Triclinic PdSiGe2P2 from first principles

This crystal was built from PdSi3P2 (P1) by replacing 66.7% of the Si by Ge in an ordered pattern.

Method
The geometry is from r2SCAN (our DFT code, 500 eV cutoff). Values from the machine-learned potential PET-MAD-S 1.6 and the hybrid HSE06 (our DFT code) follow a separate relaxation.

Computing times, on virtual CPUs of a shared AMD EPYC server
Method | k-points | One run
r2SCAN (our DFT code) | 7×6×4 | 4 min on 1 CPU
r2SCAN (GPAW) | 7×6×4 | not given
r2SCAN+D3(BJ)-ATM (our DFT code) | 7×6×4 | 2.5 min on 1 CPU
HSE06 (our DFT code) | 7×6×4 | 1.9 min on 6 CPUs
HISS (our DFT code) | 7×6×4 | 2.2 min on 6 CPUs
PET-MAD-S 1.6 | n/a | under 1 s on 1 CPU
One run is the wall time to compute the 12-atom cell from scratch, at fixed geometry with those k-points, plus any analysis of its bands, orbitals and charges, which differs between methods.

The formation energy's elemental references include orthorhombic P. HSE06 tends to make a metal's bands too wide and its moments too large, so a GGA is often nearer to measurement. The density of states is a broadened average over interpolated bands, and can be 20% or more from the value at the Fermi level itself.

Structure
The crystal is triclinic (P1). Its primitive cell in extended XYZ format, in Å:
12
Lattice="4.9627 -0.0156 0.0098 -1.7763 5.3654 -0.0178 -0.4592 -0.4397 8.2002" pbc="T T T"
Ge -0.669 3.551 6.884
Ge 1.651 1.307 5.536
Ge 3.438 1.25 1.609
Ge 2.243 4.505 4.193
Si 1.396 0.016 2.044
Si 2.327 3.285 0.908
P 0.56 1.732 7.604
P 0.794 3.473 2.634
P 1.163 4.892 6.267
P 3.463 2.659 4.917
Pd 0 0 0.045
Pd 0.036 1.318 3.574

Properties
Method | Formation energy (eV/atom) | Volume per atom (Å³) | Bulk modulus (GPa) | Density of states within 0.4 eV of E_F (states/eV per atom)
r2SCAN | −0.211 | 18.18 | n/a | 0.11
PET-MAD-S 1.6 | −0.207 | 18.20 | 95 | n/a
HSE06 | −0.251 | 17.97 | n/a | n/a

It has no band gap in r2SCAN.

Stability
At 0 K, PET-MAD-S 1.6 finds no imaginary vibration in a supercell of 48 atoms. Its r2SCAN energy of mixing from PdSi3P2 and PdGe3P2 in the P1 structure is +12 meV/atom.